Crystal record: In5P3As2 (I-4m2)

The starting structure is that of InP (F-43m), with 2/5 of the P replaced by As in one ordered arrangement.

VASP relaxed the cell in PBE, with PBE PAW potentials (P, As, In_d), a 450 eV cutoff, Gaussian smearing of 0.02 eV. A copy was also relaxed with the machine-learned potential MACE-MPA-0.

Computing times, on virtual CPUs of a shared server
Method | k-points | One run
PBE (VASP) | 6×6×6 | 3.2 min on 2 CPUs
MACE-MPA-0 | n/a | under 1 s on 1 CPU
One run is the wall time to compute the 10-atom cell from scratch, at fixed geometry with those k-points, plus any analysis of its bands, orbitals and charges, which differs between methods.

The formation energy's elemental references include orthorhombic P.

The crystal is tetragonal (I-4m2). Its primitive cell in POSCAR format:
In5P3As2
1.0
-4.2813 0 0
0 0 -4.2813
-2.1406 -15.1037 2.1406
P As In
3 2 5
Direct
0.75 0.75 0.5
0.9515 0.5485 0.0971
0.5485 0.9515 0.9029
0.1492 0.3508 0.7016
0.3508 0.1492 0.2984
0 0 0
0.5971 0.4029 0.8058
0.2013 0.7987 0.5974
0.7987 0.2013 0.4026
0.4029 0.5971 0.1942

At 0 K, PBE finds no imaginary vibration at the zone centre.

Formation energy (eV/atom): PBE gives −0.230, MACE-MPA-0 gives −0.238
Volume per atom (Å³): PBE gives 27.68, MACE-MPA-0 gives 27.80
Bulk modulus (GPa): PBE gives 53, MACE-MPA-0 gives 63
Highest TO phonon at Γ (cm⁻¹): PBE gives 306, MACE-MPA-0 gives 313

It has no band gap in PBE. mBJ in the program VASP has no result, as it failed a test of convergence.

The measured band gap is 0.9263 eV at 4 K (Merritt et al., 2014; on samples of about this composition whose sites are disordered), while PBE gives 0.00 eV.